Relaxed structures: ZrMo2

Biaxial strain was applied to ZrMo2 in the (001) plane. Positive strain is tensile. The atoms and the rest of the lattice relaxed, so that the only stress is the imposed one.

ZrMo2 (Fd-3m), -2.4% biaxial strain in the (001) plane, relaxed in PBEsol (our DFT code):
{"group": "I4_1/amd", "origin": 2, "cell": {"a": 5.197, "c": 7.759}, "sites": [["Mo", "8d", 0, 0, 0.5], ["Zr", "4a", 0, 0.25, 0.875]]}

ZrMo2 (Fd-3m), -2.4% biaxial strain in the (001) plane, relaxed in PBE (VASP):
{"group": "I4_1/amd", "origin": 2, "cell": {"a": 5.25, "c": 7.836}, "sites": [["Mo", "8d", 0, 0, 0.5], ["Zr", "4a", 0, 0.25, 0.875]]}

ZrMo2 (Fd-3m), -1.2% biaxial strain in the (001) plane, relaxed in PBEsol (our DFT code):
{"group": "I4_1/amd", "origin": 2, "cell": {"a": 5.261, "c": 7.641}, "sites": [["Mo", "8d", 0, 0, 0.5], ["Zr", "4a", 0, 0.25, 0.875]]}

ZrMo2 (Fd-3m), -1.2% biaxial strain in the (001) plane, relaxed in PBE (VASP):
{"group": "I4_1/amd", "origin": 2, "cell": {"a": 5.314, "c": 7.718}, "sites": [["Mo", "8d", 0, 0, 0.5], ["Zr", "4a", 0, 0.25, 0.875]]}

ZrMo2 (Fd-3m), +1.2% biaxial strain in the (001) plane, relaxed in PBEsol (our DFT code):
{"group": "I4_1/amd", "origin": 2, "cell": {"a": 5.389, "c": 7.424}, "sites": [["Mo", "8d", 0, 0, 0.5], ["Zr", "4a", 0, 0.25, 0.875]]}

ZrMo2 (Fd-3m), +1.2% biaxial strain in the (001) plane, relaxed in PBE (VASP):
{"group": "I4_1/amd", "origin": 2, "cell": {"a": 5.443, "c": 7.5}, "sites": [["Mo", "8d", 0, 0, 0.5], ["Zr", "4a", 0, 0.25, 0.875]]}

ZrMo2 (Fd-3m), +2.4% biaxial strain in the (001) plane, relaxed in PBEsol (our DFT code):
{"group": "I4_1/amd", "origin": 2, "cell": {"a": 5.452, "c": 7.318}, "sites": [["Mo", "8d", 0, 0, 0.5], ["Zr", "4a", 0, 0.25, 0.875]]}

ZrMo2 (Fd-3m), +2.4% biaxial strain in the (001) plane, relaxed in PBE (VASP):
{"group": "I4_1/amd", "origin": 2, "cell": {"a": 5.508, "c": 7.395}, "sites": [["Mo", "8d", 0, 0, 0.5], ["Zr", "4a", 0, 0.25, 0.875]]}

ZrMo2 (Fd-3m), +2.4% biaxial strain in the (001) plane, relaxed in r2SCAN (our DFT code):
{"group": "I4_1/amd", "origin": 2, "cell": {"a": 5.497, "c": 7.382}, "sites": [["Mo", "8d", 0, 0, 0.5], ["Zr", "4a", 0, 0.25, 0.875]]}

ZrMo2 (Fd-3m), +2.4% biaxial strain in the (001) plane, other dimensions held, relaxed in PBEsol (our DFT code):
{"group": "I4_1/amd", "origin": 2, "cell": {"a": 5.452, "c": 7.53}, "sites": [["Mo", "8d", 0, 0, 0.5], ["Zr", "4a", 0, 0.25, 0.875]]}

ZrMo2 (Fd-3m), +2.4% biaxial strain in the (001) plane, other dimensions held, relaxed in PBE (VASP):
{"group": "I4_1/amd", "origin": 2, "cell": {"a": 5.508, "c": 7.607}, "sites": [["Mo", "8d", 0, 0, 0.5], ["Zr", "4a", 0, 0.25, 0.875]]}
